Relaxed structures: Ba3Zn2Sn4

Biaxial strain was applied to Ba3Zn2Sn4 in the (001) plane. Positive strain is tensile. Indices refer to the conventional cell of the ordered crystal (C2/m). On the hexagonal axes of the simpler crystal in which Zn and Sn aren't told apart, (001) is of the type {10-11}. The atoms and the rest of the lattice relaxed, so that the only stress is the imposed one.

Ba3Zn2Sn4 (C2/m), relaxed in HSE06:
{"group": "C2/m", "cell": {"a": 13.106, "b": 4.738, "c": 9.611, "beta": 96.25}, "sites": [["Ba", "2a", 0, 0, 0], ["Ba", "4i", 0.1594, 0.5, 0.6709], ["Sn", "4i", 0.0643, 0, 0.3859], ["Sn", "4i", 0.2047, 0.5, 0.0534], ["Zn", "4i", 0.1175, 0.5, 0.2919]]}

Ba3Zn2Sn4 (C2/m), -1% biaxial strain in the (001) plane, relaxed in r2SCAN:
{"group": "C2/m", "cell": {"a": 12.988, "b": 4.673, "c": 9.653, "beta": 95.91}, "sites": [["Ba", "2a", 0, 0, 0], ["Ba", "4i", 0.1597, 0.5, 0.6701], ["Sn", "4i", 0.0633, 0, 0.3838], ["Sn", "4i", 0.2062, 0.5, 0.0576], ["Zn", "4i", 0.1177, 0.5, 0.292]]}

Ba3Zn2Sn4 (C2/m), -1% biaxial strain in the (001) plane, relaxed in PBEsol:
{"group": "C2/m", "cell": {"a": 12.722, "b": 4.639, "c": 9.53, "beta": 96.94}, "sites": [["Ba", "2a", 0, 0, 0], ["Ba", "4i", 0.1596, 0.5, 0.6705], ["Sn", "4i", 0.0634, 0, 0.3843], ["Sn", "4i", 0.2057, 0.5, 0.0571], ["Zn", "4i", 0.1197, 0.5, 0.2941]]}

Ba3Zn2Sn4 (C2/m), -1% biaxial strain in the (001) plane, relaxed in HSE06:
{"group": "C2/m", "cell": {"a": 12.975, "b": 4.69, "c": 9.655, "beta": 96.25}, "sites": [["Ba", "2a", 0, 0, 0], ["Ba", "4i", 0.1594, 0.5, 0.6711], ["Sn", "4i", 0.064, 0, 0.3859], ["Sn", "4i", 0.2049, 0.5, 0.0544], ["Zn", "4i", 0.1182, 0.5, 0.2922]]}

Ba3Zn2Sn4 (C2/m), +1% biaxial strain in the (001) plane, relaxed in r2SCAN:
{"group": "C2/m", "cell": {"a": 13.25, "b": 4.768, "c": 9.56, "beta": 95.93}, "sites": [["Ba", "2a", 0, 0, 0], ["Ba", "4i", 0.1599, 0.5, 0.6696], ["Sn", "4i", 0.064, 0, 0.384], ["Sn", "4i", 0.2059, 0.5, 0.0559], ["Zn", "4i", 0.1158, 0.5, 0.2912]]}

Ba3Zn2Sn4 (C2/m), +1% biaxial strain in the (001) plane, relaxed in PBEsol:
{"group": "C2/m", "cell": {"a": 12.979, "b": 4.733, "c": 9.44, "beta": 96.86}, "sites": [["Ba", "2a", 0, 0, 0], ["Ba", "4i", 0.1598, 0.5, 0.6697], ["Sn", "4i", 0.0641, 0, 0.3843], ["Sn", "4i", 0.2057, 0.5, 0.0556], ["Zn", "4i", 0.1174, 0.5, 0.2931]]}

Ba3Zn2Sn4 (C2/m), +1% biaxial strain in the (001) plane, relaxed in HSE06:
{"group": "C2/m", "cell": {"a": 13.238, "b": 4.785, "c": 9.57, "beta": 96.25}, "sites": [["Ba", "2a", 0, 0, 0], ["Ba", "4i", 0.1595, 0.5, 0.6706], ["Sn", "4i", 0.0646, 0, 0.386], ["Sn", "4i", 0.2049, 0.5, 0.0529], ["Zn", "4i", 0.1166, 0.5, 0.2915]]}

Ba3Zn2Sn4 (C2/m), +2% biaxial strain in the (001) plane, relaxed in r2SCAN:
{"group": "C2/m", "cell": {"a": 13.382, "b": 4.815, "c": 9.516, "beta": 95.94}, "sites": [["Ba", "2a", 0, 0, 0], ["Ba", "4i", 0.1599, 0.5, 0.6693], ["Sn", "4i", 0.0648, 0, 0.3846], ["Sn", "4i", 0.2062, 0.5, 0.0556], ["Zn", "4i", 0.1147, 0.5, 0.2905]]}

Ba3Zn2Sn4 (C2/m), +2% biaxial strain in the (001) plane, relaxed in PBEsol:
{"group": "C2/m", "cell": {"a": 13.107, "b": 4.78, "c": 9.396, "beta": 96.81}, "sites": [["Ba", "2a", 0, 0, 0], ["Ba", "4i", 0.1599, 0.5, 0.6693], ["Sn", "4i", 0.065, 0, 0.3851], ["Sn", "4i", 0.206, 0.5, 0.0554], ["Zn", "4i", 0.1156, 0.5, 0.292]]}

Ba3Zn2Sn4 (C2/m), +2% biaxial strain in the (001) plane, relaxed in HSE06:
{"group": "C2/m", "cell": {"a": 13.369, "b": 4.833, "c": 9.531, "beta": 96.22}, "sites": [["Ba", "2a", 0, 0, 0], ["Ba", "4i", 0.1596, 0.5, 0.6701], ["Sn", "4i", 0.0649, 0, 0.386], ["Sn", "4i", 0.2053, 0.5, 0.0528], ["Zn", "4i", 0.1157, 0.5, 0.291]]}

Ba3Zn2Sn4 (C2/m), +2% biaxial strain in the (001) plane, other dimensions held, relaxed in r2SCAN:
{"group": "C2/m", "cell": {"a": 13.381, "b": 4.815, "c": 9.608, "beta": 96.05}, "sites": [["Ba", "2a", 0, 0, 0], ["Ba", "4i", 0.1599, 0.5, 0.6695], ["Sn", "4i", 0.0642, 0, 0.3842], ["Sn", "4i", 0.2057, 0.5, 0.0552], ["Zn", "4i", 0.1155, 0.5, 0.2907]]}

Ba3Zn2Sn4 (C2/m), +2% biaxial strain in the (001) plane, other dimensions held, relaxed in PBEsol:
{"group": "C2/m", "cell": {"a": 13.107, "b": 4.78, "c": 9.487, "beta": 97.04}, "sites": [["Ba", "2a", 0, 0, 0], ["Ba", "4i", 0.1599, 0.5, 0.6694], ["Sn", "4i", 0.0642, 0, 0.3844], ["Sn", "4i", 0.2055, 0.5, 0.055], ["Zn", "4i", 0.1166, 0.5, 0.2923]]}

Ba3Zn2Sn4 (C2/m), +2% biaxial strain in the (001) plane, other dimensions held, relaxed in HSE06:
{"group": "C2/m", "cell": {"a": 13.368, "b": 4.833, "c": 9.614, "beta": 96.39}, "sites": [["Ba", "2a", 0, 0, 0], ["Ba", "4i", 0.1596, 0.5, 0.6703], ["Sn", "4i", 0.0643, 0, 0.3857], ["Sn", "4i", 0.2047, 0.5, 0.0521], ["Zn", "4i", 0.1163, 0.5, 0.2911]]}
